Relaxed structures from a DFT study of Au on Ge's site in Ge (Fd-3m)

They can include metastable forms and reference structures, such as a clean host or a free molecule. Learned potentials proposed many of the starting structures, and made any amorphous part.

A periodic cell (AuGe127, charge +1), relaxed in r2SCAN:
128
Lattice="11.353 -11.353 0 11.353 0 11.353 0 -11.353 11.353" pbc="T T T"
Ge 10.633 -9.212 2.147
Ge 7.796 -6.376 2.133
Ge 4.972 -3.552 2.129
Ge 2.137 -0.716 2.124
Ge 12.054 -13.478 3.538
Ge 9.217 -10.644 3.544
Ge 6.383 -7.808 3.539
Ge 3.542 -4.968 3.536
Ge 10.641 -12.059 4.96
Ge 7.798 -9.213 4.97
Ge 13.48 -9.221 4.959
Ge 4.965 -6.384 4.961
Ge 10.632 -6.377 4.97
Ge 2.137 -3.549 4.963
Ge 7.804 -3.546 4.961
Ge 4.97 -0.717 4.962
Ge 12.056 -16.319 6.381
Ge 9.224 -13.485 6.38
Ge 14.898 -13.477 6.38
Ge 6.386 -10.651 6.381
Ge 12.063 -10.643 6.376
Ge 3.546 -7.806 6.385
Ge 9.227 -7.807 6.383
Ge 6.386 -4.967 6.378
Ge 10.647 -14.898 7.801
Ge 7.811 -12.06 7.8
Ge 13.48 -12.06 7.8
Ge 4.979 -9.213 7.796
Ge 10.646 -9.227 7.8
Ge 16.32 -9.226 7.8
Ge 2.139 -6.377 7.798
Ge 7.804 -6.384 7.798
Ge 13.481 -6.389 7.798
Ge 10.633 -3.559 7.795
Ge 4.968 -3.548 7.796
Ge 7.797 -0.718 7.796
Ge 12.07 -19.162 9.231
Ge 9.229 -16.322 9.22
Ge 14.9 -16.315 9.224
Ge 6.393 -13.484 9.217
Ge 12.065 -13.481 9.219
Ge 17.735 -13.479 9.223
Ge 3.556 -10.643 9.22
Ge 9.226 -10.641 9.22
Ge 14.901 -10.644 9.218
Ge 6.392 -7.806 9.225
Ge 12.062 -7.806 9.218
Ge 9.226 -4.972 9.225
Ge 10.649 -17.74 10.644
Ge 7.813 -14.898 10.639
Ge 13.482 -14.896 10.643
Ge 4.973 -12.061 10.638
Ge 10.648 -12.06 10.637
Ge 16.316 -12.061 10.643
Ge 2.164 -9.211 10.637
Ge 7.811 -9.225 10.644
Ge 13.482 -9.225 10.636
Ge 19.16 -9.229 10.644
Ge 4.979 -6.374 10.629
Ge 10.646 -6.391 10.643
Ge 16.317 -6.392 10.64
Ge 7.794 -3.559 10.628
Ge 13.48 -3.554 10.637
Ge 10.632 -0.742 10.636
Au 12.048 -21.979 12.046
Ge 6.386 -16.319 12.045
Ge 3.547 -13.481 12.048
Ge 9.226 -19.159 12.063
Ge 14.911 -19.148 12.065
Ge 12.063 -16.317 12.059
Ge 17.739 -16.318 12.071
Ge 9.229 -13.477 12.057
Ge 14.899 -13.479 12.061
Ge 20.568 -13.492 12.063
Ge 6.389 -10.642 12.059
Ge 12.064 -10.642 12.057
Ge 17.737 -10.643 12.06
Ge 9.228 -7.806 12.063
Ge 14.897 -7.809 12.059
Ge 12.061 -4.968 12.06
Ge 13.483 -17.734 13.477
Ge 10.65 -14.893 13.477
Ge 16.319 -14.897 13.478
Ge 7.814 -12.057 13.476
Ge 13.481 -12.06 13.48
Ge 19.155 -12.064 13.476
Ge 4.973 -9.22 13.477
Ge 10.648 -9.226 13.48
Ge 16.313 -9.229 13.478
Ge 7.808 -6.387 13.479
Ge 13.476 -6.393 13.477
Ge 10.64 -3.552 13.477
Ge 14.899 -21.987 14.89
Ge 17.744 -19.155 14.902
Ge 12.064 -19.149 14.898
Ge 9.228 -16.315 14.891
Ge 14.904 -16.316 14.899
Ge 20.576 -16.324 14.903
Ge 6.389 -13.476 14.889
Ge 12.065 -13.477 14.901
Ge 17.736 -13.482 14.9
Ge 9.229 -10.642 14.902
Ge 14.898 -10.644 14.902
Ge 12.062 -7.808 14.903
Ge 16.321 -17.738 16.313
Ge 13.484 -14.897 16.317
Ge 19.159 -14.9 16.314
Ge 10.648 -12.06 16.321
Ge 16.317 -12.062 16.319
Ge 7.812 -9.222 16.319
Ge 13.48 -9.228 16.322
Ge 10.643 -6.39 16.321
Ge 17.741 -21.988 17.732
Ge 14.906 -19.156 17.732
Ge 20.579 -19.158 17.746
Ge 12.071 -16.318 17.732
Ge 17.741 -16.32 17.734
Ge 9.227 -13.479 17.736
Ge 14.902 -13.482 17.74
Ge 12.062 -10.643 17.746
Ge 19.158 -17.738 19.159
Ge 16.322 -14.901 19.156
Ge 13.482 -12.061 19.161
Ge 10.647 -9.226 19.166
Ge 20.582 -22.003 20.583
Ge 17.741 -19.16 20.573
Ge 14.904 -16.324 20.569
Ge 12.063 -13.488 20.572

A periodic cell (AuGe127, atomic moments summing to 0.6 μB), relaxed in r2SCAN:
128
Lattice="11.353 -11.353 0 11.353 0 11.353 0 -11.353 11.353" pbc="T T T"
Ge 10.636 -9.217 2.102
Ge 7.799 -6.378 2.121
Ge 4.972 -3.551 2.124
Ge 2.131 -0.708 2.121
Ge 12.081 -13.481 3.545
Ge 9.235 -10.648 3.531
Ge 6.39 -7.805 3.54
Ge 3.553 -4.969 3.544
Ge 10.65 -12.064 4.957
Ge 7.809 -9.222 4.96
Ge 13.483 -9.23 4.956
Ge 4.967 -6.391 4.966
Ge 10.644 -6.39 4.958
Ge 2.132 -3.551 4.963
Ge 7.813 -3.546 4.966
Ge 4.971 -0.713 4.962
Ge 12.065 -16.315 6.381
Ge 9.23 -13.48 6.386
Ge 14.905 -13.485 6.38
Ge 6.391 -10.652 6.382
Ge 12.061 -10.642 6.381
Ge 3.549 -7.809 6.393
Ge 9.226 -7.804 6.377
Ge 6.39 -4.969 6.38
Ge 10.648 -14.901 7.805
Ge 7.812 -12.06 7.808
Ge 13.484 -12.064 7.796
Ge 4.978 -9.223 7.804
Ge 10.644 -9.221 7.799
Ge 16.323 -9.227 7.801
Ge 2.131 -6.372 7.793
Ge 7.806 -6.388 7.8
Ge 13.484 -6.383 7.801
Ge 4.969 -3.55 7.801
Ge 10.643 -3.554 7.803
Ge 7.794 -0.709 7.793
Ge 12.078 -19.153 9.22
Ge 9.227 -16.32 9.225
Ge 14.904 -16.323 9.223
Ge 6.385 -13.477 9.227
Ge 12.069 -13.481 9.221
Ge 17.743 -13.484 9.22
Ge 3.539 -10.634 9.236
Ge 9.231 -10.639 9.224
Ge 14.901 -10.645 9.218
Ge 6.391 -7.807 9.225
Ge 12.064 -7.804 9.217
Ge 9.227 -4.97 9.22
Ge 10.647 -17.742 10.64
Ge 7.807 -14.898 10.642
Ge 13.488 -14.899 10.642
Ge 4.96 -12.058 10.648
Ge 10.647 -12.064 10.643
Ge 16.321 -12.064 10.638
Ge 2.128 -9.195 10.645
Ge 7.812 -9.223 10.646
Ge 13.485 -9.222 10.639
Ge 19.162 -9.228 10.641
Ge 4.981 -6.378 10.638
Ge 10.648 -6.387 10.64
Ge 16.32 -6.382 10.642
Ge 7.8 -3.559 10.636
Ge 13.478 -3.535 10.649
Ge 10.615 -0.706 10.646
Au 12.07 -22.002 12.042
Ge 9.222 -19.155 12.065
Ge 14.911 -19.153 12.058
Ge 6.387 -16.317 12.061
Ge 12.068 -16.323 12.057
Ge 17.741 -16.318 12.073
Ge 3.554 -13.484 12.076
Ge 9.227 -13.482 12.064
Ge 14.905 -13.481 12.061
Ge 20.572 -13.49 12.059
Ge 6.385 -10.637 12.062
Ge 12.067 -10.642 12.06
Ge 17.741 -10.647 12.059
Ge 9.231 -7.803 12.063
Ge 14.902 -7.803 12.062
Ge 12.057 -4.961 12.06
Ge 13.49 -17.737 13.479
Ge 10.652 -14.902 13.479
Ge 16.32 -14.9 13.486
Ge 7.808 -12.057 13.48
Ge 13.487 -12.061 13.482
Ge 19.157 -12.069 13.481
Ge 4.962 -9.225 13.486
Ge 10.65 -9.223 13.483
Ge 16.32 -9.228 13.479
Ge 7.809 -6.388 13.483
Ge 13.479 -6.382 13.477
Ge 10.645 -3.54 13.487
Ge 14.903 -22.012 14.899
Ge 12.068 -19.169 14.882
Ge 17.74 -19.157 14.903
Ge 9.227 -16.324 14.894
Ge 14.903 -16.316 14.905
Ge 20.577 -16.319 14.904
Ge 6.391 -13.485 14.896
Ge 12.066 -13.478 14.902
Ge 17.737 -13.483 14.905
Ge 9.229 -10.641 14.903
Ge 14.902 -10.642 14.905
Ge 12.066 -7.801 14.903
Ge 16.32 -17.739 16.322
Ge 13.484 -14.898 16.323
Ge 19.16 -14.898 16.324
Ge 10.651 -12.058 16.324
Ge 16.319 -12.064 16.323
Ge 7.807 -9.223 16.321
Ge 13.482 -9.224 16.324
Ge 10.644 -6.384 16.323
Ge 17.738 -21.998 17.73
Ge 14.901 -19.162 17.735
Ge 20.58 -19.159 17.743
Ge 12.068 -16.32 17.732
Ge 17.739 -16.319 17.741
Ge 9.231 -13.478 17.743
Ge 14.898 -13.478 17.746
Ge 12.064 -10.639 17.749
Ge 19.159 -17.739 19.16
Ge 16.319 -14.898 19.161
Ge 13.479 -12.058 19.168
Ge 10.645 -9.223 19.168
Ge 20.574 -22.01 20.573
Ge 17.739 -19.16 20.579
Ge 14.897 -16.313 20.58
Ge 12.053 -13.468 20.589

A periodic cell (AuGe53, charge +1), relaxed in HSE06:
54
Lattice="8.5147 -8.5147 0 8.5147 0 8.5147 0 -8.5147 8.5147" pbc="T T T"
Ge 7.756 -6.36 2.105
Ge 2.172 -0.756 2.107
Ge 4.974 -3.548 2.151
Ge 9.211 -10.645 3.508
Ge 6.384 -7.821 3.51
Ge 3.546 -4.974 3.542
Ge 7.818 -9.216 4.933
Ge 10.642 -6.395 4.937
Ge 4.979 -6.38 4.956
Ge 2.141 -3.549 4.961
Ge 7.802 -3.546 4.968
Ge 4.971 -0.721 4.964
Ge 9.274 -13.487 6.428
Ge 6.41 -10.631 6.363
Ge 12.055 -10.635 6.377
Ge 3.56 -7.755 6.423
Ge 9.23 -7.807 6.365
Ge 6.402 -4.979 6.378
Ge 7.843 -12.03 7.785
Ge 5.011 -9.196 7.78
Ge 10.641 -9.217 7.791
Ge 7.82 -6.394 7.79
Ge 13.449 -6.408 7.788
Ge 4.968 -3.553 7.762
Ge 10.629 -3.584 7.789
Ge 2.252 -6.289 7.931
Ge 7.684 -0.818 7.955
Au 9.233 -16.316 9.086
Ge 6.371 -13.457 9.125
Ge 3.582 -10.663 9.125
Ge 9.238 -10.623 9.236
Ge 6.413 -7.798 9.235
Ge 12.048 -7.813 9.235
Ge 9.223 -4.987 9.235
Ge 12.149 -13.402 9.26
Ge 14.813 -10.738 9.271
Ge 10.671 -12.023 10.646
Ge 5.014 -6.365 10.647
Ge 7.83 -9.206 10.652
Ge 13.446 -9.243 10.651
Ge 10.635 -6.402 10.652
Ge 7.793 -3.59 10.652
Ge 12.072 -16.3 12.018
Ge 9.255 -13.487 12.012
Ge 14.925 -13.502 12.123
Ge 6.404 -10.634 12.054
Ge 12.049 -10.626 12.121
Ge 9.233 -7.804 12.105
Ge 13.489 -12.061 13.491
Ge 10.642 -9.197 13.547
Ge 7.835 -6.401 13.547
Ge 14.911 -16.347 14.941
Ge 12.057 -13.494 14.874
Ge 9.211 -10.628 14.948

A periodic cell (AuGe53, net moment 1 μB), relaxed in HSE06:
54
Lattice="8.5147 -8.5147 0 8.5147 0 8.5147 0 -8.5147 8.5147" pbc="T T T"
Ge 4.972 -3.549 2.129
Ge 7.812 -6.417 2.161
Ge 2.118 -0.696 2.161
Ge 9.217 -10.643 3.534
Ge 6.383 -7.82 3.54
Ge 3.55 -4.969 3.541
Ge 7.807 -9.229 4.959
Ge 4.976 -6.383 4.955
Ge 10.654 -6.383 4.963
Ge 2.137 -3.547 4.957
Ge 7.807 -3.549 4.961
Ge 4.971 -0.717 4.959
Ge 9.284 -13.483 6.404
Ge 6.396 -10.643 6.389
Ge 12.068 -10.647 6.381
Ge 3.562 -7.753 6.397
Ge 9.229 -7.806 6.378
Ge 6.39 -4.967 6.38
Ge 7.843 -12.055 7.789
Ge 4.986 -9.194 7.787
Ge 10.649 -9.224 7.794
Ge 7.812 -6.387 7.794
Ge 13.475 -6.411 7.791
Ge 4.971 -3.551 7.795
Ge 10.624 -3.558 7.794
Ge 2.202 -6.339 7.87
Ge 7.741 -0.763 7.886
Au 9.236 -16.315 9.121
Ge 6.414 -13.503 9.167
Ge 12.107 -13.445 9.216
Ge 14.861 -10.687 9.224
Ge 3.536 -10.618 9.166
Ge 9.239 -10.637 9.236
Ge 6.401 -7.797 9.236
Ge 12.061 -7.815 9.235
Ge 9.222 -4.975 9.236
Ge 10.67 -12.053 10.639
Ge 7.825 -9.212 10.647
Ge 13.475 -9.244 10.642
Ge 4.986 -6.366 10.639
Ge 10.639 -6.398 10.646
Ge 7.794 -3.558 10.642
Ge 12.073 -16.304 12.048
Ge 9.248 -13.488 12.042
Ge 14.921 -13.494 12.094
Ge 6.398 -10.642 12.053
Ge 12.056 -10.632 12.094
Ge 9.232 -7.804 12.097
Ge 13.491 -12.062 13.482
Ge 10.648 -9.21 13.527
Ge 7.825 -6.39 13.528
Ge 14.906 -16.357 14.913
Ge 12.069 -13.48 14.901
Ge 9.197 -10.636 14.92

A periodic cell (AuGe53, charge -1), relaxed in HSE06:
54
Lattice="8.5147 -8.5147 0 8.5147 0 8.5147 0 -8.5147 8.5147" pbc="T T T"
Ge 4.965 -3.549 2.107
Ge 7.87 -6.467 2.236
Ge 2.07 -0.619 2.235
Ge 3.546 -4.966 3.535
Ge 9.215 -10.641 3.56
Ge 6.37 -7.82 3.57
Ge 7.792 -9.237 4.985
Ge 4.961 -6.383 4.955
Ge 10.664 -6.366 4.993
Ge 2.127 -3.552 4.954
Ge 7.801 -3.546 4.953
Ge 4.969 -0.718 4.953
Ge 9.272 -13.489 6.374
Ge 6.377 -10.658 6.408
Ge 12.072 -10.659 6.381
Ge 3.55 -7.763 6.366
Ge 9.226 -7.803 6.388
Ge 6.372 -4.955 6.381
Ge 7.833 -12.082 7.792
Ge 4.955 -9.199 7.788
Ge 10.651 -9.231 7.793
Ge 2.13 -6.408 7.814
Ge 7.799 -6.377 7.793
Ge 13.498 -6.41 7.789
Ge 4.965 -3.549 7.824
Ge 10.617 -3.523 7.793
Ge 7.798 -0.691 7.807
Au 9.219 -16.324 9.18
Ge 6.454 -13.551 9.211
Ge 12.057 -13.493 9.165
Ge 3.483 -10.57 9.211
Ge 9.233 -10.649 9.227
Ge 14.906 -10.632 9.163
Ge 6.383 -7.797 9.226
Ge 12.068 -7.811 9.226
Ge 9.217 -4.958 9.227
Ge 10.661 -12.083 10.621
Ge 7.812 -9.219 10.63
Ge 13.499 -9.238 10.622
Ge 4.956 -6.366 10.623
Ge 10.637 -6.391 10.63
Ge 7.793 -3.52 10.619
Ge 6.386 -10.646 12.046
Ge 12.083 -16.296 12.089
Ge 9.242 -13.477 12.079
Ge 14.91 -13.477 12.051
Ge 12.061 -10.64 12.052
Ge 9.225 -7.805 12.071
Ge 13.485 -12.06 13.466
Ge 10.646 -9.227 13.487
Ge 7.805 -6.381 13.487
Ge 14.895 -16.361 14.873
Ge 12.08 -13.458 14.927
Ge 9.178 -10.638 14.883

A periodic cell (AuGe53, charge -2, net moment 1 μB), relaxed in HSE06:
54
Lattice="8.5147 -8.5147 0 8.5147 0 8.5147 0 -8.5147 8.5147" pbc="T T T"
Ge 7.852 -6.425 2.133
Ge 4.969 -3.543 2.117
Ge 2.096 -0.649 2.13
Ge 9.26 -10.621 3.532
Ge 6.399 -7.77 3.537
Ge 3.552 -4.961 3.553
Ge 7.807 -9.221 4.935
Ge 10.653 -6.376 4.944
Ge 4.967 -6.395 4.954
Ge 2.117 -3.544 4.952
Ge 7.817 -3.539 4.958
Ge 4.975 -0.697 4.958
Ge 9.279 -13.481 6.38
Ge 12.077 -10.655 6.38
Ge 6.396 -10.638 6.378
Ge 3.551 -7.756 6.378
Ge 9.228 -7.801 6.374
Ge 6.373 -4.952 6.38
Ge 7.819 -12.078 7.784
Ge 4.957 -9.214 7.78
Ge 10.65 -9.225 7.791
Ge 2.117 -6.408 7.811
Ge 7.804 -6.378 7.79
Ge 13.502 -6.388 7.784
Ge 4.973 -3.541 7.83
Ge 10.64 -3.523 7.787
Ge 7.839 -0.667 7.818
Au 9.236 -16.302 9.19
Ge 6.412 -13.499 9.237
Ge 12.054 -13.494 9.162
Ge 9.232 -10.652 9.222
Ge 3.532 -10.611 9.236
Ge 14.928 -10.614 9.157
Ge 6.379 -7.799 9.221
Ge 12.075 -7.801 9.221
Ge 9.226 -4.952 9.221
Ge 10.655 -12.089 10.625
Ge 7.81 -9.22 10.63
Ge 13.518 -9.221 10.62
Ge 4.945 -6.375 10.627
Ge 10.646 -6.382 10.633
Ge 7.807 -3.509 10.621
Ge 14.913 -13.476 12.04
Ge 12.067 -10.633 12.038
Ge 12.063 -16.34 12.061
Ge 9.203 -13.484 12.059
Ge 6.389 -10.64 12.066
Ge 9.228 -7.802 12.07
Ge 13.487 -12.057 13.458
Ge 10.652 -9.226 13.487
Ge 7.806 -6.377 13.489
Ge 14.907 -16.36 14.895
Ge 12.067 -13.474 14.898
Ge 9.182 -10.634 14.898

A periodic cell (AuGe53, charge -3), relaxed in HSE06:
54
Lattice="8.5147 -8.5147 0 8.5147 0 8.5147 0 -8.5147 8.5147" pbc="T T T"
Ge 7.797 -6.39 2.079
Ge 2.119 -0.724 2.081
Ge 4.956 -3.558 2.152
Ge 9.286 -10.641 3.546
Ge 6.398 -7.743 3.54
Ge 3.539 -4.979 3.601
Ge 7.811 -9.22 4.91
Ge 10.624 -6.402 4.91
Ge 4.945 -6.432 4.994
Ge 2.089 -3.572 4.996
Ge 7.818 -3.548 4.988
Ge 4.964 -0.691 4.987
Ge 9.259 -13.508 6.431
Ge 12.072 -10.672 6.404
Ge 6.394 -10.632 6.368
Ge 3.517 -7.768 6.433
Ge 9.218 -7.811 6.381
Ge 6.353 -4.96 6.404
Ge 7.786 -12.081 7.796
Ge 4.942 -9.244 7.798
Ge 10.641 -9.233 7.804
Ge 7.792 -6.391 7.805
Ge 13.491 -6.38 7.793
Ge 10.646 -3.543 7.792
Ge 7.856 -0.661 7.845
Ge 2.044 -6.466 7.872
Ge 4.955 -3.559 7.867
Ge 12.016 -13.525 9.176
Ge 9.213 -10.66 9.236
Ge 14.928 -10.618 9.172
Ge 6.363 -7.817 9.237
Ge 12.07 -7.805 9.234
Ge 9.221 -4.963 9.234
Au 9.202 -16.343 9.304
Ge 6.36 -13.469 9.278
Ge 3.556 -10.673 9.278
Ge 10.63 -12.105 10.642
Ge 13.52 -9.22 10.637
Ge 4.917 -6.4 10.642
Ge 7.806 -3.515 10.639
Ge 7.794 -9.233 10.656
Ge 10.639 -6.391 10.655
Ge 14.901 -13.494 12.042
Ge 12.053 -10.637 12.041
Ge 12.036 -16.396 12.056
Ge 9.149 -13.499 12.059
Ge 6.375 -10.65 12.107
Ge 9.216 -7.812 12.097
Ge 13.477 -12.066 13.457
Ge 10.647 -9.24 13.509
Ge 7.787 -6.383 13.51
Ge 14.905 -16.373 14.934
Ge 12.043 -13.502 14.88
Ge 9.172 -10.641 14.93

A periodic cell (AuGe53, charge +1), relaxed in DD-RSH-CAM:
54
Lattice="8.5147 -8.5147 0 8.5147 0 8.5147 0 -8.5147 8.5147" pbc="T T T"
Ge 7.757 -6.358 2.099
Ge 2.174 -0.757 2.101
Ge 4.974 -3.548 2.151
Ge 9.215 -10.643 3.504
Ge 6.387 -7.818 3.506
Ge 3.546 -4.974 3.542
Ge 7.819 -9.216 4.93
Ge 10.641 -6.396 4.933
Ge 4.979 -6.383 4.955
Ge 2.138 -3.549 4.961
Ge 7.805 -3.546 4.968
Ge 4.971 -0.718 4.964
Ge 9.278 -13.49 6.431
Ge 6.411 -10.63 6.362
Ge 12.054 -10.634 6.374
Ge 3.558 -7.751 6.425
Ge 9.23 -7.807 6.364
Ge 6.403 -4.981 6.374
Ge 7.844 -12.03 7.784
Ge 5.01 -9.195 7.779
Ge 10.641 -9.217 7.791
Ge 7.821 -6.395 7.79
Ge 13.45 -6.408 7.786
Ge 4.968 -3.554 7.757
Ge 10.628 -3.584 7.788
Ge 2.249 -6.29 7.936
Ge 7.684 -0.819 7.957
Au 9.232 -16.318 9.093
Ge 6.369 -13.455 9.126
Ge 3.584 -10.665 9.126
Ge 9.238 -10.624 9.236
Ge 6.412 -7.798 9.235
Ge 12.049 -7.813 9.235
Ge 9.224 -4.986 9.235
Ge 12.15 -13.401 9.261
Ge 14.811 -10.74 9.273
Ge 10.671 -12.022 10.649
Ge 5.014 -6.365 10.649
Ge 7.831 -9.206 10.653
Ge 13.446 -9.243 10.653
Ge 10.635 -6.402 10.652
Ge 7.793 -3.591 10.654
Ge 12.07 -16.303 12.015
Ge 9.251 -13.489 12.009
Ge 14.927 -13.504 12.126
Ge 6.405 -10.634 12.055
Ge 12.047 -10.624 12.125
Ge 9.233 -7.804 12.106
Ge 13.49 -12.061 13.492
Ge 10.641 -9.195 13.552
Ge 7.837 -6.403 13.552
Ge 14.914 -16.351 14.943
Ge 12.055 -13.496 14.872
Ge 9.207 -10.626 14.949

A periodic cell (AuGe53, net moment 1 μB), relaxed in DD-RSH-CAM:
54
Lattice="8.5147 -8.5147 0 8.5147 0 8.5147 0 -8.5147 8.5147" pbc="T T T"
Ge 4.972 -3.549 2.127
Ge 7.811 -6.413 2.156
Ge 2.121 -0.698 2.156
Ge 9.219 -10.642 3.531
Ge 6.385 -7.818 3.537
Ge 3.55 -4.969 3.54
Ge 7.807 -9.229 4.957
Ge 4.976 -6.384 4.954
Ge 10.654 -6.383 4.961
Ge 2.135 -3.548 4.956
Ge 7.809 -3.548 4.961
Ge 4.972 -0.716 4.958
Ge 9.287 -13.485 6.406
Ge 6.396 -10.643 6.389
Ge 12.067 -10.647 6.379
Ge 9.229 -7.806 6.376
Ge 3.56 -7.749 6.399
Ge 6.39 -4.968 6.378
Ge 7.843 -12.056 7.789
Ge 4.985 -9.194 7.786
Ge 10.648 -9.224 7.794
Ge 7.813 -6.387 7.794
Ge 13.475 -6.411 7.79
Ge 4.971 -3.551 7.793
Ge 10.624 -3.558 7.794
Ge 2.197 -6.343 7.875
Ge 7.743 -0.761 7.887
Au 9.234 -16.316 9.129
Ge 6.413 -13.502 9.168
Ge 12.106 -13.446 9.216
Ge 14.862 -10.687 9.223
Ge 3.537 -10.62 9.168
Ge 9.239 -10.637 9.236
Ge 6.4 -7.797 9.236
Ge 12.062 -7.815 9.235
Ge 9.221 -4.974 9.236
Ge 10.671 -12.053 10.64
Ge 7.826 -9.211 10.647
Ge 13.476 -9.244 10.643
Ge 4.986 -6.365 10.64
Ge 10.638 -6.399 10.646
Ge 7.794 -3.557 10.643
Ge 12.072 -16.306 12.046
Ge 9.246 -13.489 12.04
Ge 14.923 -13.496 12.095
Ge 6.397 -10.642 12.052
Ge 12.055 -10.631 12.096
Ge 9.232 -7.804 12.098
Ge 13.491 -12.062 13.483
Ge 10.647 -9.209 13.531
Ge 7.826 -6.391 13.532
Ge 14.907 -16.36 14.914
Ge 12.069 -13.48 14.901
Ge 9.194 -10.635 14.921

A periodic cell (AuGe53, charge -1), relaxed in DD-RSH-CAM:
54
Lattice="8.5147 -8.5147 0 8.5147 0 8.5147 0 -8.5147 8.5147" pbc="T T T"
Ge 4.965 -3.55 2.102
Ge 7.866 -6.463 2.234
Ge 2.075 -0.623 2.233
Ge 3.546 -4.965 3.533
Ge 9.216 -10.641 3.558
Ge 6.37 -7.819 3.569
Ge 7.791 -9.239 4.985
Ge 4.96 -6.382 4.955
Ge 10.665 -6.364 4.993
Ge 2.127 -3.553 4.953
Ge 7.8 -3.545 4.952
Ge 4.97 -0.719 4.952
Ge 9.275 -13.49 6.376
Ge 6.376 -10.659 6.409
Ge 12.073 -10.66 6.38
Ge 3.548 -7.76 6.367
Ge 9.226 -7.803 6.386
Ge 6.371 -4.954 6.381
Ge 7.833 -12.084 7.792
Ge 4.953 -9.199 7.788
Ge 10.651 -9.231 7.792
Ge 2.123 -6.414 7.818
Ge 7.799 -6.377 7.792
Ge 13.5 -6.41 7.789
Ge 4.965 -3.549 7.827
Ge 10.616 -3.521 7.794
Ge 7.804 -0.686 7.81
Au 9.219 -16.324 9.191
Ge 6.454 -13.551 9.213
Ge 12.054 -13.496 9.161
Ge 3.484 -10.57 9.213
Ge 9.233 -10.649 9.227
Ge 14.909 -10.628 9.159
Ge 6.383 -7.797 9.226
Ge 12.068 -7.811 9.226
Ge 9.217 -4.958 9.226
Ge 10.662 -12.084 10.62
Ge 7.813 -9.218 10.63
Ge 13.501 -9.239 10.621
Ge 4.954 -6.365 10.623
Ge 10.636 -6.392 10.63
Ge 7.793 -3.518 10.618
Ge 14.912 -13.477 12.05
Ge 6.385 -10.647 12.042
Ge 12.083 -16.297 12.088
Ge 9.242 -13.477 12.078
Ge 12.06 -10.64 12.05
Ge 9.225 -7.805 12.074
Ge 13.485 -12.06 13.465
Ge 10.647 -9.228 13.49
Ge 7.804 -6.381 13.49
Ge 14.896 -16.364 14.873
Ge 12.081 -13.457 14.929
Ge 9.175 -10.638 14.883

A periodic cell (AuGe53, charge -2, net moment 1 μB), relaxed in DD-RSH-CAM:
54
Lattice="8.5147 -8.5147 0 8.5147 0 8.5147 0 -8.5147 8.5147" pbc="T T T"
Ge 7.854 -6.428 2.141
Ge 4.97 -3.543 2.105
Ge 2.094 -0.647 2.139
Ge 9.259 -10.624 3.535
Ge 6.398 -7.772 3.539
Ge 3.554 -4.958 3.553
Ge 7.807 -9.222 4.936
Ge 10.655 -6.373 4.946
Ge 4.967 -6.398 4.954
Ge 2.115 -3.545 4.954
Ge 7.824 -3.541 4.955
Ge 4.975 -0.691 4.955
Ge 9.284 -13.487 6.385
Ge 12.085 -10.659 6.378
Ge 6.394 -10.638 6.382
Ge 3.547 -7.75 6.383
Ge 9.229 -7.8 6.375
Ge 6.368 -4.944 6.378
Ge 7.82 -12.081 7.78
Ge 4.953 -9.212 7.779
Ge 10.655 -9.228 7.786
Ge 2.111 -6.414 7.814
Ge 7.801 -6.373 7.787
Ge 13.507 -6.388 7.781
Ge 4.971 -3.543 7.838
Ge 10.639 -3.518 7.782
Ge 7.838 -0.665 7.815
Au 9.232 -16.307 9.193
Ge 6.42 -13.507 9.238
Ge 12.047 -13.5 9.157
Ge 9.231 -10.652 9.221
Ge 3.524 -10.605 9.238
Ge 14.93 -10.611 9.151
Ge 6.379 -7.799 9.221
Ge 12.079 -7.802 9.22
Ge 9.226 -4.948 9.221
Ge 10.656 -12.091 10.621
Ge 7.811 -9.22 10.634
Ge 13.522 -9.225 10.619
Ge 4.942 -6.373 10.621
Ge 10.646 -6.383 10.632
Ge 7.804 -3.503 10.618
Ge 14.917 -13.48 12.036
Ge 12.063 -10.63 12.036
Ge 12.063 -16.336 12.061
Ge 9.206 -13.485 12.058
Ge 6.386 -10.644 12.067
Ge 9.228 -7.801 12.079
Ge 13.489 -12.056 13.452
Ge 10.655 -9.227 13.494
Ge 7.804 -6.373 13.495
Ge 14.91 -16.364 14.897
Ge 12.07 -13.471 14.901
Ge 9.176 -10.629 14.899

A periodic cell (AuGe53, charge -3), relaxed in DD-RSH-CAM:
54
Lattice="8.5147 -8.5147 0 8.5147 0 8.5147 0 -8.5147 8.5147" pbc="T T T"
Ge 7.793 -6.385 2.076
Ge 2.123 -0.73 2.078
Ge 4.956 -3.559 2.158
Ge 9.288 -10.641 3.545
Ge 6.4 -7.74 3.539
Ge 3.537 -4.982 3.604
Ge 7.814 -9.218 4.907
Ge 10.622 -6.404 4.908
Ge 4.945 -6.436 4.996
Ge 2.087 -3.573 4.999
Ge 7.819 -3.548 4.989
Ge 4.964 -0.688 4.988
Ge 9.259 -13.511 6.434
Ge 12.073 -10.673 6.404
Ge 6.395 -10.63 6.365
Ge 3.514 -7.766 6.437
Ge 9.218 -7.811 6.382
Ge 6.352 -4.959 6.404
Ge 7.785 -12.08 7.794
Ge 4.942 -9.244 7.796
Ge 10.642 -9.234 7.805
Ge 7.791 -6.39 7.805
Ge 13.49 -6.38 7.791
Ge 10.647 -3.544 7.79
Ge 7.86 -0.659 7.846
Ge 2.039 -6.47 7.876
Ge 4.955 -3.559 7.87
Ge 12.014 -13.528 9.173
Ge 9.214 -10.661 9.237
Ge 14.93 -10.615 9.169
Ge 6.362 -7.817 9.238
Ge 12.071 -7.805 9.235
Ge 9.221 -4.962 9.234
Au 9.201 -16.345 9.311
Ge 6.356 -13.465 9.275
Ge 3.561 -10.677 9.275
Ge 10.632 -12.107 10.642
Ge 13.523 -9.22 10.636
Ge 4.915 -6.4 10.641
Ge 7.806 -3.512 10.638
Ge 7.795 -9.233 10.655
Ge 10.638 -6.391 10.655
Ge 14.901 -13.494 12.04
Ge 12.054 -10.636 12.039
Ge 12.034 -16.398 12.054
Ge 9.147 -13.499 12.058
Ge 6.377 -10.647 12.11
Ge 9.216 -7.812 12.1
Ge 13.477 -12.066 13.456
Ge 10.649 -9.241 13.51
Ge 7.786 -6.381 13.511
Ge 14.907 -16.373 14.936
Ge 12.042 -13.503 14.876
Ge 9.172 -10.64 14.932
